Relaxed structures: GaAlAs2

Films of GaAlAs2 with (11-20) faces were cut to different thicknesses. Each has the bulk's composition, and bare surfaces. Indices refer to the conventional cell of the ordered crystal (R3m). On the cubic axes of the simpler crystal in which Al and Ga aren't told apart, (11-20) is of the type {110}. The in-plane lattice was held at the bulk's, and all atoms relaxed.

The (11-20) surface of GaAlAs2 (R3m), 4.0 Å film, relaxed in PBEsol (GPAW):
8
Lattice="6.9643 0 0 -2.3234 6.5684 0 0 0 15.0113" pbc="T T F"
As 3.665 2.328 6.25
As -0.974 5.618 6.257
Ga 5.623 3.408 7.238
Al 3.29 0.14 7.274
Al 2.128 3.425 7.738
Ga 6.785 0.124 7.773
As 0.188 2.334 8.754
As 2.503 5.612 8.761

The (11-20) surface of GaAlAs2 (R3m), 6.0 Å film, relaxed in PBEsol (GPAW):
12
Lattice="6.9643 0 0 -2.3234 6.5684 0 0 0 17.0225" pbc="T T F"
As 3.457 2.475 6.269
As -1.188 5.768 6.259
Al 3.3 0.126 6.908
Ga 5.625 3.412 6.886
As 0.187 2.347 8.511
Al 2.555 3.114 8.511
As 2.492 5.61 8.511
Ga -2.099 6.419 8.511
Al 3.3 0.126 10.114
Ga 5.625 3.412 10.137
As 3.457 2.475 10.754
As -1.188 5.768 10.763

The (11-20) surface of GaAlAs2 (R3m), 8.0 Å film, relaxed in PBEsol (GPAW):
16
Lattice="6.9643 0 0 -2.3234 6.5684 0 0 0 19.0338" pbc="T T F"
As 3.464 2.471 6.239
As -1.19 5.768 6.246
Al 3.236 0.171 7.029
Ga 5.574 3.449 6.99
Al 2.467 3.182 8.374
Ga -2.197 6.481 8.392
As 0.131 2.386 8.568
As 2.434 5.65 8.581
As 3.596 2.366 10.453
As -1.031 5.67 10.466
Ga -1.035 3.197 10.641
Al 1.305 6.467 10.66
Ga 6.736 0.165 12.043
Al 2.075 3.455 12.005
As -0.028 2.484 12.788
As 2.303 5.755 12.795

The (11-20) surface of GaAlAs2 (R3m), 10.1 Å film, relaxed in PBEsol (GPAW):
20
Lattice="6.9643 0 0 -2.3234 6.5684 0 0 0 21.0451" pbc="T T F"
As 3.422 2.501 6.269
As -1.225 5.792 6.265
Al 3.215 0.186 6.997
Ga 5.547 3.467 6.969
Al 2.45 3.193 8.43
Ga -2.203 6.487 8.44
As 0.119 2.39 8.519
As 2.43 5.658 8.516
As 3.541 2.406 10.523
Ga -1.079 3.223 10.523
As -1.081 5.703 10.523
Al 1.265 6.498 10.523
As 0.119 2.39 12.526
As 2.43 5.658 12.529
Al 2.45 3.193 12.615
Ga -2.203 6.487 12.605
Al 3.215 0.186 14.048
Ga 5.547 3.467 14.076
As 3.422 2.501 14.776
As -1.225 5.792 14.78
